Relaxed structures: Zn6As3BrCl2

Films of Zn6As3BrCl2 with (10-10) faces were cut to different thicknesses. Each has the bulk's composition, and bare surfaces. Indices refer to the conventional cell of the ordered crystal (P31m). On the hexagonal axes of the simpler crystal in which Cl and Br aren't told apart, (10-10) is of the type {11-20}. The in-plane lattice was held at the bulk's, and all atoms relaxed.

Zn6As3BrCl2 (P31m), relaxed in PBEsol:
{"group": "P31m", "cell": {"a": 7.068, "c": 6.631}, "sites": [["As", "3c", 0, 0.666, 0.4015], ["Br", "1a", 0, 0, 0.8724], ["Cl", "2b", "1/3", "2/3", 0.8852], ["Zn", "1a", 0, 0, 0.4249], ["Zn", "2b", "1/3", "2/3", 0.4321], ["Zn", "3c", 0, 0.657, 0.0485]]}

The (10-10) surface of Zn6As3BrCl2 (P31m), 6.2 Å film, relaxed in PBEsol:
12
Lattice="7.0679 0 0 0 6.6319 0 0 0 17.2269" pbc="T T F"
As 6.073 4.013 6.258
Cl 3.643 0.894 6.895
Zn 5.489 6.149 6.927
Zn 3.916 3.681 7.101
Br 0.003 0.868 8.613
Zn 6.691 3.819 8.613
As 2.134 4.027 8.613
Zn 2.407 6.368 8.613
Zn 3.916 3.681 10.125
Cl 3.643 0.894 10.332
Zn 5.489 6.149 10.3
As 6.073 4.013 10.969

The (10-10) surface of Zn6As3BrCl2 (P31m), 12.3 Å film, relaxed in PBEsol:
24
Lattice="7.0679 0 0 0 6.6319 0 0 0 23.3843" pbc="T T F"
As 5.988 4.124 6.103
Zn 5.556 6.157 7.13
Zn 3.973 3.771 7.232
Cl 3.764 0.951 7.387
Zn 6.871 3.812 8.329
As 2.189 3.977 8.731
Br 0.06 0.856 8.783
Zn 2.436 6.3 8.858
As 5.782 3.904 10.505
Cl 3.39 0.771 10.843
Zn 3.405 3.734 10.793
Zn 6.061 6.198 10.751
Cl 6.924 0.771 12.541
Zn 6.939 3.734 12.591
Zn 2.527 6.198 12.633
As 2.248 3.904 12.879
Zn 5.97 6.3 14.526
Br 3.594 0.856 14.601
As 5.723 3.977 14.653
Zn 3.337 3.812 15.056
Cl 0.23 0.951 15.997
Zn 0.439 3.771 16.152
Zn 2.022 6.157 16.254
As 2.454 4.124 17.281

The (10-10) surface of Zn6As3BrCl2 (P31m), 18.5 Å film, relaxed in PBEsol:
36
Lattice="7.0679 0 0 0 6.6319 0 0 0 29.5417" pbc="T T F"
As 6.066 4.314 6.156
Zn 3.999 3.947 7.159
Zn 5.637 6.287 7.306
Cl 3.842 1.062 7.596
Zn 6.876 3.916 8.396
As 2.212 4.039 8.65
Zn 2.453 6.35 8.948
Br 0.105 0.906 9.051
As 5.816 3.934 10.576
Zn 3.441 3.741 10.673
Cl 3.505 0.707 11.022
Zn 5.927 6.232 10.978
Zn 6.928 3.673 12.677
As 2.237 3.769 12.721
Zn 2.531 6.066 12.763
Cl 6.865 0.697 12.86
Br 3.453 0.721 14.771
Zn 3.433 3.655 14.771
As 5.796 3.841 14.771
Zn 5.933 6.167 14.771
Cl 6.865 0.697 16.682
As 2.237 3.769 16.821
Zn 2.531 6.066 16.779
Zn 6.928 3.673 16.864
Cl 3.505 0.707 18.52
Zn 5.927 6.232 18.563
Zn 3.441 3.741 18.868
As 5.816 3.934 18.966
Br 0.105 0.906 20.491
Zn 2.453 6.35 20.594
As 2.212 4.039 20.892
Zn 6.876 3.916 21.145
Cl 3.842 1.062 21.945
Zn 5.637 6.287 22.235
Zn 3.999 3.947 22.382
As 6.066 4.314 23.386
